Orthorhombic Cs2SnGeI4Br2 from first principles

Cs2SnGeI4Br2 was modelled from CsPbI2Br (P21/m) by relaxing it anew from a structure of space group P21/m, then replacing Pb by Ge, then making a 1 + 1 superlattice of Ge and Sn (100) planes.

PBEsol: plane-wave DFT (VASP), gave the structure
HSE06@PBE: hybrid DFT (GPAW), at the PBEsol geometry
PET-OMat-S: machine-learned potential, relaxed for itself

Computing times, on virtual CPUs of a shared server
Method | k-points | One run
PBEsol (VASP) | 4×3×3 | not given
r2SCAN (GPAW) | 4×3×3 | 3.9 min on 6 CPUs
HSE06@PBE (GPAW) | 3×2×2 | 2.3 min on 4 CPUs
PET-OMat-S | n/a | under 1 s on 1 CPU
One run is the wall time to compute the 10-atom cell from scratch, at fixed geometry with those k-points, plus any analysis of its bands, orbitals and charges, which differs between methods.

A machine-learned potential finds that this structure, once disturbed, distorts and gains at least 21 meV per atom. Spin-orbit coupling is left out of the properties listed below, though the crystal holds I. The formation energy's elemental references include the Br2 molecule and the I2 molecule.

The crystal is orthorhombic (Pmmm). Its primitive cell in JSON:
{"lattice_angstrom": [[5.6161, 0.0, 0.0], [0.0, 8.0452, 0.0], [0.0, 0.0, 8.8637]], "species": ["Br", "Br", "I", "I", "I", "I", "Cs", "Cs", "Sn", "Ge"], "fractional": [[0.5, 0.0, 0.25], [0.5, 0.0, 0.75], [0.0, 0.7344, 0.9878], [0.0, 0.7344, 0.5122], [0.0, 0.2656, 0.9878], [0.0, 0.2656, 0.5122], [0.5, 0.5, 0.25], [0.5, 0.5, 0.75], [0.0, 0.0, 0.25], [0.0, 0.0, 0.75]]}

At 0 K, PET-OMat-S finds it unstable, with imaginary vibration at the zone centre (down to 140i cm⁻¹).

Property | PBEsol | HSE06@PBE | PET-OMat-S
Band gap (eV) | 0.92 | 1.45 | n/a
Formation energy (eV/atom) | −1.097 | n/a | −1.072
Volume per atom (Å³) | 40.05 | n/a | 43.39
Bulk modulus (GPa) | n/a | n/a | 15

In PBEsol the gap is indirect; the valence edge is mainly Sn s, I p and Br p; the conduction edge is mainly Ge p.